Relaxed structures: HfSTe

One point defect at a time was put into HfSTe: Te-on-S antisite; Te vacancy. The perfect cell has 24 atoms. Its lattice was held, and the atoms relaxed.

A neutral Te-on-S antisite in HfSTe (P-6m2), 24-atom cell, relaxed in PBE+D3(BJ) (GPAW):
{"group": "P3m1", "cell": {"a": 7.236, "c": 12.985}, "sites": [["Hf", "1a", 0, 0, 0.9968], ["Hf", "1b", "1/3", "2/3", 0.4936], ["Hf", "3d", 0.0006, 0.5003, 0.9958], ["Hf", "3d", 0.3419, 0.1709, 0.5122], ["S", "1a", 0, 0, 0.6201], ["S", "3d", 0.0086, 0.5043, 0.6243], ["S", "3d", 0.5035, 0.0069, 0.3867], ["Te", "1a", 0, 0, 0.363], ["Te", "1b", "1/3", "2/3", 0.1467], ["Te", "1b", "1/3", "2/3", 0.846], ["Te", "3d", 0.333, 0.1665, 0.8468], ["Te", "3d", 0.3347, 0.1674, 0.1454]]}

A neutral Te vacancy in HfSTe (P-6m2), 24-atom cell, relaxed in PBE+D3(BJ) (GPAW):
{"group": "P3m1", "cell": {"a": 7.236, "c": 12.985}, "sites": [["Hf", "1a", 0, 0, 0.5035], ["Hf", "1c", "2/3", "1/3", 0.9999], ["Hf", "3d", 0.0007, 0.5003, 0.4991], ["Hf", "3d", 0.1897, 0.3793, 0.9937], ["S", "1c", "2/3", "1/3", 0.3811], ["S", "1c", "2/3", "1/3", 0.6172], ["S", "3d", 0.1655, 0.3309, 0.3819], ["S", "3d", 0.1669, 0.3337, 0.6193], ["Te", "1a", 0, 0, 0.8858], ["Te", "3d", 0.0001, 0.5001, 0.1518], ["Te", "3d", 0.5039, 0.0077, 0.8415]]}
